Sn3SiS8 (P-4)

Sn3SiS8 was built from SiS2 (I-42d) by replacing 75% of the Si by Sn in an ordered pattern.

How was it computed?
VASP relaxed the cell in r2SCAN, with PBE PAW potentials (Si, S, Sn_d), a 450 eV cutoff, Gaussian smearing of 0.02 eV. That geometry also served for the hybrid HSE06 (VASP).

Computing times, on virtual CPUs of a shared Intel Xeon server
Method | k-points | One run
r2SCAN (VASP) | 5×5×3 | not given
GLLB-SC (GPAW) | 5×5×3 | 5.6 min on 2 CPUs
HSE06 (VASP) | 3×3×2 | not given
One run is the wall time to compute the 12-atom cell from scratch, at fixed geometry with those k-points, plus any analysis of its bands, orbitals and charges, which differs between methods.

The formation energy's elemental references include the S8 molecule. For the thermal conductivity, force constants were fitted to randomly displaced supercells, with k-meshes of their own, for the phonons' Boltzmann equation with three-phonon, four-phonon and isotope scattering. The crystal is perfect, ordered and at its 0 K volume, and conduction and scattering by electrons are left out. With r2SCAN or PBEsol, half of about 90 measured crystals came within a fifth and nine in ten within a factor of 2, not counting the softest and most anharmonic, for which no value is given. Where no program gave Born charges under r2SCAN, PBEsol's were used, which in eleven tests changed a value by up to 4%. A random alloy can conduct several times less than an ordered one, and tens of times less if its masses differ widely. A learned potential lacks long-range dipole forces, and is typically 10 to 25% from DFT.

Where are the atoms?
data_Sn3SiS8
_symmetry_space_group_name_H-M 'P-4'
_symmetry_Int_Tables_number 81
_cell_length_a 5.775
_cell_length_b 5.775
_cell_length_c 9.711
_cell_angle_alpha 90
_cell_angle_beta 90
_cell_angle_gamma 90
loop_
_atom_site_label
_atom_site_fract_x
_atom_site_fract_y
_atom_site_fract_z
Sn1 0 0 0.5
Si1 0.5 0.5 0
Sn2 0 0.5 0.2346
S1 0.2472 0.2476 0.6341
S2 0.2796 0.2681 0.1094

What does the calculation predict?
Property | r2SCAN | HSE06
Band gap (eV) | 2.56 | 3.23
Formation energy (eV/atom) | −0.511 | n/a
Volume per atom (Å³) | 26.99 | n/a
Mean lattice thermal conductivity at 300 K (W/(m K)) | 2.48 | n/a

In r2SCAN the gap is nearly direct in this ordered cell; the valence edge is mainly S p; the conduction edge is mainly S p and Sn s. PBEsol in the program VASP disagrees on the mean lattice thermal conductivity at 300 K, giving 1.38 W/(m K). The machine-learned potential PET-OMAD-S disagrees on the mean lattice thermal conductivity at 300 K, giving 1.53 W/(m K).

What is known of its stability?
At 0 K, r2SCAN finds no imaginary vibration at the zone centre. Its r2SCAN energy of mixing from SiS2 and SnS2 in the I-42d structure is −5 meV/atom.